Relaxed structures: Li2Ba2PAs

In Li2Ba2PAs, every Ba atom was replaced by Ca or Sr. Each began in the structure of Li2Ba2PAs, and the atoms and the lattice relaxed within its symmetry.

Li2Sr2PAs (Pmm2), held on the lattice of Li2Ba2PAs, relaxed in PBE (VASP):
{"group": "Pmm2", "cell": {"a": 4.489, "b": 4.575, "c": 7.774}, "sites": [["As", "1d", 0.5, 0.5, 0.3336], ["Li", "1b", 0, 0.5, 0.16], ["Li", "1d", 0.5, 0.5, 0.6731], ["P", "1b", 0, 0.5, 0.8329], ["Sr", "1a", 0, 0, 0.5027], ["Sr", "1c", 0.5, 0, 0.9977]]}
